Relaxed structures: In4NPSb2

Biaxial strain was applied to In4NPSb2 in the (0001) plane. Positive strain is tensile. Indices refer to the conventional cell of the ordered crystal (R3m). The atoms and the rest of the lattice relaxed, so that the only stress is the imposed one.

In4NPSb2 (R3m), relaxed in LDA (SIESTA):
{"group": "R3m", "cell": {"a": 4.181, "c": 42.151}, "sites": [["In", "3a", 0, 0, 0.2644], ["In", "3a", 0, 0, 0.5008], ["In", "3a", 0, 0, 0.7389], ["In", "3a", 0, 0, 0.9926], ["N", "3a", 0, 0, 0.9415], ["P", "3a", 0, 0, 0.6797], ["Sb", "3a", 0, 0, 0.1969], ["Sb", "3a", 0, 0, 0.4353]]}

In4NPSb2 (R3m), -3% biaxial strain in the (0001) plane, relaxed in r2SCAN (VASP):
{"group": "R3m", "cell": {"a": 4.109, "c": 43.315}, "sites": [["In", "3a", 0, 0, 0.008], ["In", "3a", 0, 0, 0.262], ["In", "3a", 0, 0, 0.4999], ["In", "3a", 0, 0, 0.7357], ["N", "3a", 0, 0, 0.058], ["P", "3a", 0, 0, 0.3198], ["Sb", "3a", 0, 0, 0.5643], ["Sb", "3a", 0, 0, 0.8024]]}

In4NPSb2 (R3m), -3% biaxial strain in the (0001) plane, relaxed in PBEsol (VASP):
{"group": "R3m", "cell": {"a": 4.071, "c": 43.449}, "sites": [["In", "3a", 0, 0, 0.0083], ["In", "3a", 0, 0, 0.2625], ["In", "3a", 0, 0, 0.5002], ["In", "3a", 0, 0, 0.7351], ["N", "3a", 0, 0, 0.058], ["P", "3a", 0, 0, 0.3199], ["Sb", "3a", 0, 0, 0.5641], ["Sb", "3a", 0, 0, 0.8019]]}

In4NPSb2 (R3m), -3% biaxial strain in the (0001) plane, relaxed in LDA (SIESTA):
{"group": "R3m", "cell": {"a": 4.055, "c": 43.103}, "sites": [["In", "3a", 0, 0, 0.0082], ["In", "3a", 0, 0, 0.2622], ["In", "3a", 0, 0, 0.5], ["In", "3a", 0, 0, 0.7354], ["N", "3a", 0, 0, 0.0583], ["P", "3a", 0, 0, 0.3199], ["Sb", "3a", 0, 0, 0.5641], ["Sb", "3a", 0, 0, 0.802]]}

In4NPSb2 (R3m), -1.5% biaxial strain in the (0001) plane, relaxed in r2SCAN (VASP):
{"group": "R3m", "cell": {"a": 4.172, "c": 42.865}, "sites": [["In", "3a", 0, 0, 0.0076], ["In", "3a", 0, 0, 0.2614], ["In", "3a", 0, 0, 0.4995], ["In", "3a", 0, 0, 0.7358], ["N", "3a", 0, 0, 0.0581], ["P", "3a", 0, 0, 0.3201], ["Sb", "3a", 0, 0, 0.5646], ["Sb", "3a", 0, 0, 0.8029]]}

In4NPSb2 (R3m), -1.5% biaxial strain in the (0001) plane, relaxed in PBEsol (VASP):
{"group": "R3m", "cell": {"a": 4.134, "c": 42.938}, "sites": [["In", "3a", 0, 0, 0.2647], ["In", "3a", 0, 0, 0.5003], ["In", "3a", 0, 0, 0.7381], ["In", "3a", 0, 0, 0.9921], ["N", "3a", 0, 0, 0.9418], ["P", "3a", 0, 0, 0.6799], ["Sb", "3a", 0, 0, 0.1976], ["Sb", "3a", 0, 0, 0.4356]]}

In4NPSb2 (R3m), -1.5% biaxial strain in the (0001) plane, relaxed in LDA (SIESTA):
{"group": "R3m", "cell": {"a": 4.118, "c": 42.614}, "sites": [["In", "3a", 0, 0, 0.2645], ["In", "3a", 0, 0, 0.5004], ["In", "3a", 0, 0, 0.7384], ["In", "3a", 0, 0, 0.9922], ["N", "3a", 0, 0, 0.9416], ["P", "3a", 0, 0, 0.6799], ["Sb", "3a", 0, 0, 0.1974], ["Sb", "3a", 0, 0, 0.4356]]}

In4NPSb2 (R3m), +1.5% biaxial strain in the (0001) plane, relaxed in r2SCAN (VASP):
{"group": "R3m", "cell": {"a": 4.299, "c": 42.045}, "sites": [["In", "3a", 0, 0, 0.0069], ["In", "3a", 0, 0, 0.2604], ["In", "3a", 0, 0, 0.4987], ["In", "3a", 0, 0, 0.7359], ["N", "3a", 0, 0, 0.0583], ["P", "3a", 0, 0, 0.3205], ["Sb", "3a", 0, 0, 0.5652], ["Sb", "3a", 0, 0, 0.804]]}

In4NPSb2 (R3m), +1.5% biaxial strain in the (0001) plane, relaxed in PBEsol (VASP):
{"group": "R3m", "cell": {"a": 4.259, "c": 42.034}, "sites": [["In", "3a", 0, 0, 0.0072], ["In", "3a", 0, 0, 0.2608], ["In", "3a", 0, 0, 0.4989], ["In", "3a", 0, 0, 0.7355], ["N", "3a", 0, 0, 0.0584], ["P", "3a", 0, 0, 0.3206], ["Sb", "3a", 0, 0, 0.5651], ["Sb", "3a", 0, 0, 0.8036]]}

In4NPSb2 (R3m), +1.5% biaxial strain in the (0001) plane, relaxed in LDA (SIESTA):
{"group": "R3m", "cell": {"a": 4.244, "c": 41.704}, "sites": [["In", "3a", 0, 0, 0.2643], ["In", "3a", 0, 0, 0.5012], ["In", "3a", 0, 0, 0.7395], ["In", "3a", 0, 0, 0.993], ["N", "3a", 0, 0, 0.9414], ["P", "3a", 0, 0, 0.6794], ["Sb", "3a", 0, 0, 0.1963], ["Sb", "3a", 0, 0, 0.4349]]}

In4NPSb2 (R3m), +3% biaxial strain in the (0001) plane, relaxed in r2SCAN (VASP):
{"group": "R3m", "cell": {"a": 4.363, "c": 41.668}, "sites": [["In", "3a", 0, 0, 0.264], ["In", "3a", 0, 0, 0.5017], ["In", "3a", 0, 0, 0.74], ["In", "3a", 0, 0, 0.9933], ["N", "3a", 0, 0, 0.9417], ["P", "3a", 0, 0, 0.6793], ["Sb", "3a", 0, 0, 0.1955], ["Sb", "3a", 0, 0, 0.4345]]}

In4NPSb2 (R3m), +3% biaxial strain in the (0001) plane, relaxed in PBEsol (VASP):
{"group": "R3m", "cell": {"a": 4.322, "c": 41.611}, "sites": [["In", "3a", 0, 0, 0.0068], ["In", "3a", 0, 0, 0.2603], ["In", "3a", 0, 0, 0.4984], ["In", "3a", 0, 0, 0.7356], ["N", "3a", 0, 0, 0.0585], ["P", "3a", 0, 0, 0.3208], ["Sb", "3a", 0, 0, 0.5654], ["Sb", "3a", 0, 0, 0.8041]]}

In4NPSb2 (R3m), +3% biaxial strain in the (0001) plane, relaxed in LDA (SIESTA):
{"group": "R3m", "cell": {"a": 4.306, "c": 41.285}, "sites": [["In", "3a", 0, 0, 0.0067], ["In", "3a", 0, 0, 0.26], ["In", "3a", 0, 0, 0.4983], ["In", "3a", 0, 0, 0.7357], ["N", "3a", 0, 0, 0.0587], ["P", "3a", 0, 0, 0.3208], ["Sb", "3a", 0, 0, 0.5654], ["Sb", "3a", 0, 0, 0.8043]]}

In4NPSb2 (R3m), +3% biaxial strain in the (0001) plane, other dimensions held, relaxed in r2SCAN (VASP):
{"group": "R3m", "cell": {"a": 4.363, "c": 42.434}, "sites": [["In", "3a", 0, 0, 0.2639], ["In", "3a", 0, 0, 0.5014], ["In", "3a", 0, 0, 0.7397], ["In", "3a", 0, 0, 0.9932], ["N", "3a", 0, 0, 0.9422], ["P", "3a", 0, 0, 0.6796], ["Sb", "3a", 0, 0, 0.1955], ["Sb", "3a", 0, 0, 0.4345]]}

In4NPSb2 (R3m), +3% biaxial strain in the (0001) plane, other dimensions held, relaxed in PBEsol (VASP):
{"group": "R3m", "cell": {"a": 4.322, "c": 42.478}, "sites": [["In", "3a", 0, 0, 0.007], ["In", "3a", 0, 0, 0.2607], ["In", "3a", 0, 0, 0.4989], ["In", "3a", 0, 0, 0.7357], ["N", "3a", 0, 0, 0.0579], ["P", "3a", 0, 0, 0.3205], ["Sb", "3a", 0, 0, 0.5653], ["Sb", "3a", 0, 0, 0.8041]]}

In4NPSb2 (R3m), +3% biaxial strain in the (0001) plane, other dimensions held, relaxed in LDA (SIESTA):
{"group": "R3m", "cell": {"a": 4.306, "c": 42.152}, "sites": [["In", "3a", 0, 0, 0.0069], ["In", "3a", 0, 0, 0.2604], ["In", "3a", 0, 0, 0.4987], ["In", "3a", 0, 0, 0.7359], ["N", "3a", 0, 0, 0.0582], ["P", "3a", 0, 0, 0.3204], ["Sb", "3a", 0, 0, 0.5653], ["Sb", "3a", 0, 0, 0.8042]]}
